Relaxed structures: Rb3KH2F2

One point defect at a time was put into Rb3KH2F2: H vacancy; F vacancy; Rb vacancy (next to 4 F and 2 H). The perfect cell has 32 atoms. Its lattice was held, and the atoms relaxed.

Rb3KH2F2 (I4/mmm), relaxed in r2SCAN:
{"group": "I4/mmm", "cell": {"a": 5.703, "c": 11.385}, "sites": [["F", "4e", 0, 0, 0.2408], ["H", "4c", 0, 0.5, 0], ["K", "2a", 0, 0, 0], ["Rb", "2b", 0, 0, 0.5], ["Rb", "4d", 0, 0.5, 0.25]]}

Rb3KH2F2 (I4/mmm), relaxed in PBEsol:
{"group": "I4/mmm", "cell": {"a": 5.663, "c": 11.301}, "sites": [["F", "4e", 0, 0, 0.2416], ["H", "4c", 0, 0.5, 0], ["K", "2a", 0, 0, 0], ["Rb", "2b", 0, 0, 0.5], ["Rb", "4d", 0, 0.5, 0.25]]}

A neutral H vacancy in Rb3KH2F2 (I4/mmm), 32-atom cell, spin-polarized, relaxed in r2SCAN:
{"group": "Fmmm", "cell": {"a": 11.406, "b": 11.406, "c": 22.77}, "sites": [["F", "16m", 0, 0.2485, 0.121], ["F", "16n", 0.2494, 0, 0.1299], ["H", "4a", 0, 0, 0], ["H", "8e", 0.25, 0.25, 0], ["H", "8f", 0.25, 0.25, 0.25], ["H", "8i", 0, 0, 0.2499], ["K", "8d", 0.25, 0, 0.25], ["K", "8h", 0, 0.2411, 0], ["Rb", "8c", 0, 0.25, 0.25], ["Rb", "8g", 0.2465, 0, 0], ["Rb", "8i", 0, 0, 0.126], ["Rb", "8i", 0, 0, 0.3734], ["Rb", "16j", 0.25, 0.25, 0.1249]]}

A neutral H vacancy in Rb3KH2F2 (I4/mmm), 32-atom cell, spin-polarized, relaxed in PBEsol:
{"group": "Fmmm", "cell": {"a": 11.326, "b": 11.326, "c": 22.601}, "sites": [["F", "16m", 0, 0.2485, 0.1213], ["F", "16n", 0.2494, 0, 0.1295], ["H", "4a", 0, 0, 0], ["H", "8e", 0.25, 0.25, 0], ["H", "8f", 0.25, 0.25, 0.25], ["H", "8i", 0, 0, 0.2499], ["K", "8d", 0.25, 0, 0.25], ["K", "8h", 0, 0.2405, 0], ["Rb", "8c", 0, 0.25, 0.25], ["Rb", "8g", 0.246, 0, 0], ["Rb", "8i", 0, 0, 0.1261], ["Rb", "8i", 0, 0, 0.3732], ["Rb", "16j", 0.25, 0.25, 0.1248]]}

A neutral F vacancy in Rb3KH2F2 (I4/mmm), 32-atom cell, spin-polarized, relaxed in r2SCAN:
{"group": "I4mm", "cell": {"a": 8.065, "c": 22.77}, "sites": [["F", "2a", 0, 0, 0.4983], ["F", "2a", 0, 0, 0.7554], ["F", "2a", 0, 0, 0.9939], ["F", "4b", 0, 0.5, 0.0048], ["F", "4b", 0, 0.5, 0.245], ["H", "8c", 0.248, 0.248, 0.8762], ["H", "8c", 0.2492, 0.2492, 0.6243], ["K", "2a", 0, 0, 0.3836], ["K", "2a", 0, 0, 0.8767], ["K", "4b", 0, 0.5, 0.1256], ["Rb", "2a", 0, 0, 0.116], ["Rb", "2a", 0, 0, 0.6232], ["Rb", "4b", 0, 0.5, 0.3734], ["Rb", "8c", 0.2417, 0.2417, 0.7497], ["Rb", "8c", 0.2498, 0.2498, 0]]}

A neutral F vacancy in Rb3KH2F2 (I4/mmm), 32-atom cell, spin-polarized, relaxed in PBEsol:
{"group": "I4mm", "cell": {"a": 8.009, "c": 22.601}, "sites": [["F", "2a", 0, 0, 0.4984], ["F", "2a", 0, 0, 0.7549], ["F", "2a", 0, 0, 0.9946], ["F", "4b", 0, 0.5, 0.0043], ["F", "4b", 0, 0.5, 0.2453], ["H", "8c", 0.2478, 0.2478, 0.8762], ["H", "8c", 0.2492, 0.2492, 0.6242], ["K", "2a", 0, 0, 0.3834], ["K", "2a", 0, 0, 0.8768], ["K", "4b", 0, 0.5, 0.1255], ["Rb", "2a", 0, 0, 0.1164], ["Rb", "2a", 0, 0, 0.623], ["Rb", "4b", 0, 0.5, 0.3736], ["Rb", "8c", 0.2419, 0.2419, 0.7497], ["Rb", "8c", 0.2498, 0.2498, 0]]}

A neutral Rb vacancy (next to 4 F and 2 H) in Rb3KH2F2 (I4/mmm), 32-atom cell, spin-polarized, relaxed in r2SCAN:
{"group": "I-42m", "cell": {"a": 8.065, "c": 22.77}, "sites": [["F", "8i", 0.2356, 0.2356, 0.5074], ["F", "8i", 0.2499, 0.2499, 0.2437], ["H", "4e", 0, 0, 0.1318], ["H", "4e", 0, 0, 0.3749], ["H", "8h", 0, 0.5, 0.125], ["K", "8i", 0.2459, 0.2459, 0.1225], ["Rb", "2b", 0, 0, 0.5], ["Rb", "4c", 0, 0.5, 0], ["Rb", "4d", 0, 0.5, 0.25], ["Rb", "4e", 0, 0, 0.2528], ["Rb", "8i", 0.2435, 0.2435, 0.885]]}

A neutral Rb vacancy (next to 4 F and 2 H) in Rb3KH2F2 (I4/mmm), 32-atom cell, spin-polarized, relaxed in PBEsol:
{"group": "I-42m", "cell": {"a": 8.009, "c": 22.601}, "sites": [["F", "8i", 0.2356, 0.2356, 0.5063], ["F", "8i", 0.25, 0.25, 0.7438], ["H", "4e", 0, 0, 0.1324], ["H", "4e", 0, 0, 0.375], ["H", "8h", 0, 0.5, 0.1247], ["K", "8i", 0.2458, 0.2458, 0.1219], ["Rb", "2b", 0, 0, 0.5], ["Rb", "4c", 0, 0.5, 0], ["Rb", "4d", 0, 0.5, 0.25], ["Rb", "4e", 0, 0, 0.2529], ["Rb", "8i", 0.2433, 0.2433, 0.8843]]}
